Relaxed structures: Mg2ZnTe3

The amount of I in Mg2ZnTe3 was varied, by putting it in place of one Te atom (site 2 of 3) in cells of 48 and 12 atoms. In each cell the atoms and the lattice relaxed.

Mg2ZnTe3 (Cc), relaxed in PBEsol (our DFT code):
{"group": "Cc", "cell": {"a": 7.729, "b": 13.433, "c": 7.703, "beta": 109.16}, "sites": [["Mg", "4a", 0.4992, 0.2468, 0.9991], ["Mg", "4a", 0.4994, 0.4157, 0.4997], ["Te", "4a", 0.1165, 0.4236, 0.3622], ["Te", "4a", 0.1194, 0.2586, 0.8805], ["Te", "4a", 0.1375, 0.0841, 0.3816], ["Zn", "4a", 0.4985, 0.0798, 0.4981]]}

Mg2ZnTe3 (Cc), relaxed in PBEsol+D3(BJ) (GPAW):
{"group": "Cc", "cell": {"a": 7.625, "b": 13.264, "c": 7.597, "beta": 109.11}, "sites": [["Mg", "4a", 0.4991, 0.4155, 0.4997], ["Mg", "4a", 0.4993, 0.2467, 0.9989], ["Te", "4a", 0.1167, 0.4235, 0.3622], ["Te", "4a", 0.1195, 0.2587, 0.8804], ["Te", "4a", 0.1373, 0.084, 0.3818], ["Zn", "4a", 0.4985, 0.0797, 0.4982]]}

Mg2ZnTe3 (Cc), relaxed in SOGGA (VASP):
{"group": "Cc", "cell": {"a": 7.709, "b": 13.403, "c": 7.68, "beta": 109.12}, "sites": [["Mg", "4a", 0.4991, 0.2466, 0.9989], ["Mg", "4a", 0.4992, 0.4157, 0.4997], ["Te", "4a", 0.1163, 0.4239, 0.3618], ["Te", "4a", 0.1193, 0.2588, 0.8806], ["Te", "4a", 0.138, 0.0842, 0.3819], ["Zn", "4a", 0.4986, 0.0798, 0.4983]]}

I substituting for Te (site 2 of 3) in Mg2ZnTe3 (Cc), 4.17% I, relaxed in PBEsol (our DFT code):
48
Lattice="6.4107 -6.7377 -7.3158 -6.4131 -6.734 7.3102 -9.0526 6.7312 -7.3128" pbc="T T T"
Mg -0.052 -3.348 -10.96
Mg -3.929 -1.158 -10.998
Te -5.155 -3.489 -10.112
Te -5.27 1.106 -10.081
Te -1.332 -1.068 -9.935
Mg -1.295 -5.578 -7.297
Mg -5.161 -3.389 -7.336
Mg 2.559 -3.407 -7.312
Zn -9.054 -1.056 -7.312
Zn -1.291 -1.066 -7.273
Mg -5.202 1.144 -7.296
Te -6.442 -5.688 -6.359
Te -2.539 -3.241 -6.44
Te -6.557 -1.143 -6.441
Te -6.421 3.49 -6.424
Te 1.309 -5.693 -6.295
Te -2.583 1.031 -6.309
Zn -6.275 -6.004 -3.781
Mg 1.255 -10.073 -3.665
Mg -10.484 -3.323 -3.7
Mg -2.572 -3.316 -3.667
Mg -6.403 -1.013 -3.691
Zn -10.335 1.077 -3.664
Mg -2.578 -7.885 -3.646
Zn 1.278 -5.67 -3.643
Zn -2.6 1.073 -3.647
Te -3.826 -10.22 -2.784
Te -3.92 -5.593 -2.767
I -7.701 -3.471 -2.773
Te 0.055 -3.49 -2.783
Te -7.849 1.135 -2.764
Te 0.031 -7.774 -2.648
Te -11.586 -1.02 -2.649
Te -3.841 -1.043 -2.64
Mg -0.02 -12.34 -0.029
Mg -3.862 -5.599 0.023
Mg -0.002 -3.402 -0.005
Zn -11.607 -1.082 -0.001
Zn -3.865 -1.051 0.016
Mg -7.758 -3.372 0.161
Te -1.204 -9.982 0.868
Te -5.214 -7.869 0.874
Te -5.094 -3.243 0.857
Te -9.117 -1.087 0.883
Te -1.368 -1.13 0.858
Te -1.248 -5.693 1.005
Mg -5.147 -7.88 3.655
Te -6.514 -5.611 4.509

I substituting for Te (site 2 of 3) in Mg2ZnTe3 (Cc), 4.17% I, relaxed in SOGGA (VASP):
48
Lattice="6.3885 -6.7108 -7.2589 -6.3867 -6.7152 7.2645 -9.0504 6.7174 -7.2935" pbc="T T T"
Mg -0.063 -3.32 -10.885
Mg -3.944 -1.146 -10.946
Te -5.162 -3.477 -10.069
Te -5.282 1.111 -10.033
Te -1.358 -1.047 -9.877
Mg -1.299 -5.548 -7.252
Mg -5.161 -3.366 -7.302
Mg 2.546 -3.391 -7.254
Mg -5.211 1.151 -7.255
Zn -1.304 -1.051 -7.23
Te -2.545 -3.216 -6.408
Te -6.567 -1.133 -6.422
Te -6.427 3.496 -6.398
Te -6.45 -5.654 -6.33
Te 1.296 -5.671 -6.251
Te -2.597 1.032 -6.279
Zn -6.229 -6.036 -3.782
Mg -10.458 -3.305 -3.679
Mg -6.4 -1.015 -3.678
Zn -10.316 1.075 -3.658
Mg 1.249 -10.037 -3.631
Mg -2.573 -7.856 -3.628
Zn 1.28 -5.649 -3.615
Mg -2.563 -3.293 -3.642
Zn -2.601 1.074 -3.632
Te -3.816 -10.185 -2.764
Te -3.912 -5.565 -2.757
I -7.681 -3.477 -2.776
Te 0.058 -3.481 -2.767
Te -7.842 1.137 -2.767
Te 0.029 -7.739 -2.627
Te -11.567 -1.003 -2.643
Te -3.842 -1.029 -2.633
Mg -0.021 -12.293 -0.022
Zn -0.002 -7.761 0.005
Mg -3.85 -5.571 0.027
Mg -0.003 -3.392 0.003
Zn -11.591 -1.067 -0.01
Zn -3.86 -1.045 0.008
Mg -7.745 -3.36 0.143
Te -5.088 -3.222 0.842
Te -1.373 -1.124 0.841
Te -1.198 -9.942 0.874
Te -5.208 -7.837 0.854
Te -9.107 -1.077 0.85
Te -1.243 -5.679 1.006
Mg -5.117 -7.858 3.628
Te -6.498 -5.599 4.467

I substituting for Te (site 2 of 3) in Mg2ZnTe3 (Cc), 4.17% I, relaxed in HSE06 (our DFT code):
48
Lattice="6.5054 -6.7799 -7.4056 -6.4957 -6.7548 7.3909 -9.1413 6.7658 -7.3563" pbc="T T T"
Mg -0.017 -3.378 -11.072
Mg -3.936 -1.154 -11.097
Te -5.185 -3.476 -10.18
Te -5.292 1.112 -10.161
Te -1.319 -1.096 -10.054
Mg -1.291 -5.618 -7.366
Mg -5.198 -3.401 -7.39
Mg 2.603 -3.423 -7.396
Mg -5.238 1.142 -7.363
Zn -1.292 -1.095 -7.35
Te -2.565 -3.291 -6.482
Te -6.601 -1.147 -6.479
Te -6.491 3.472 -6.462
Te -6.5 -5.706 -6.43
Te 1.332 -5.712 -6.381
Te -2.605 1.044 -6.38
Zn -6.322 -6.011 -3.815
Mg 1.306 -10.13 -3.703
Mg -2.578 -7.914 -3.676
Zn 1.303 -5.684 -3.688
Mg -10.594 -3.332 -3.72
Mg -2.584 -3.343 -3.696
Mg -6.452 -0.989 -3.72
Zn -10.436 1.109 -3.676
Zn -2.615 1.092 -3.674
Te -3.863 -10.24 -2.8
Te -3.933 -5.626 -2.774
Te 0.054 -3.479 -2.799
I -7.814 -3.412 -2.751
Te -7.911 1.147 -2.758
Te 0.044 -7.834 -2.694
Te -3.882 -1.067 -2.674
Te -11.717 -1.031 -2.672
Mg -0.008 -12.408 -0.037
Zn 0.001 -7.837 -0.006
Mg -3.9 -5.634 0.028
Mg 0.004 -3.411 -0.008
Zn -11.736 -1.096 0.014
Zn -3.911 -1.068 0.024
Mg -7.838 -3.376 0.194
Te -1.23 -10.06 0.88
Te -5.262 -7.905 0.899
Te -5.162 -3.287 0.894
Te -9.208 -1.09 0.927
Te -1.374 -1.137 0.879
Te -1.268 -5.703 0.997
Mg -5.209 -7.894 3.694
Te -6.577 -5.624 4.579

I substituting for Te (site 2 of 3) in Mg2ZnTe3 (Cc), 16.7% I, relaxed in PBEsol (our DFT code):
12
Lattice="2.6375 -0.1017 -7.4367 -7.7207 0.0469 0.1015 -3.901 6.7479 0.1308" pbc="T T T"
Mg -5.156 1.12 -7.282
Mg -1.29 3.331 -7.189
Te -2.524 0.99 -6.397
Te -2.722 5.571 -6.391
Te -6.358 3.463 -6.33
Zn -5.755 6.674 -3.929
Mg -6.458 3.673 -3.557
Mg -2.76 5.775 -3.61
Te -0.016 1.309 -2.708
I -3.786 3.306 -2.601
Te -7.857 5.812 -2.497
Zn -7.848 5.743 0.128

I substituting for Te (site 2 of 3) in Mg2ZnTe3 (Cc), 16.7% I, relaxed in PBEsol+D3(BJ) (GPAW):
12
Lattice="2.5856 -0.0689 -7.2689 -7.5894 0.0425 0.0916 -3.8317 6.6378 0.0969" pbc="T T T"
Mg -5.061 1.124 -7.091
Mg -1.253 3.284 -7.085
Te -2.681 5.487 -6.323
Te -2.476 1.016 -6.195
Te -6.243 3.444 -6.205
Zn -5.653 6.592 -3.801
Mg -2.833 5.658 -3.575
Mg -6.287 3.686 -3.472
Te 0.002 1.363 -2.633
I -3.65 3.125 -2.618
Te -7.803 5.765 -2.511
Zn -7.73 5.666 0.068

I substituting for Te (site 2 of 3) in Mg2ZnTe3 (Cc), 16.7% I, relaxed in SOGGA (VASP):
12
Lattice="2.6254 -0.1039 -7.3983 -7.6805 0.0536 0.1025 -3.8867 6.7304 0.1311" pbc="T T T"
Mg -5.125 1.119 -7.238
Mg -1.275 3.316 -7.151
Te -2.713 5.548 -6.368
Te -2.503 0.982 -6.347
Te -6.312 3.462 -6.295
Zn -5.731 6.659 -3.888
Mg -2.805 5.746 -3.593
Mg -6.399 3.699 -3.531
Te -0.017 1.33 -2.696
I -3.746 3.251 -2.587
Te -7.848 5.818 -2.497
Zn -7.813 5.737 0.116

I substituting for Te (site 2 of 3) in Mg2ZnTe3 (Cc), 16.7% I, relaxed in HSE06 (our DFT code):
12
Lattice="2.6709 -0.0871 -7.5244 -7.806 0.0533 0.1069 -3.9496 6.8142 0.1185" pbc="T T T"
Mg -5.222 1.168 -7.375
Mg -1.318 3.403 -7.281
Te -2.568 1.051 -6.521
Te -2.735 5.661 -6.454
Te -6.459 3.504 -6.397
Zn -5.837 6.777 -4.03
Mg -2.702 5.847 -3.662
Mg -6.571 3.647 -3.607
Te 0.019 1.268 -2.731
I -3.877 3.443 -2.62
Te -7.906 5.811 -2.523
Zn -7.941 5.796 0.148
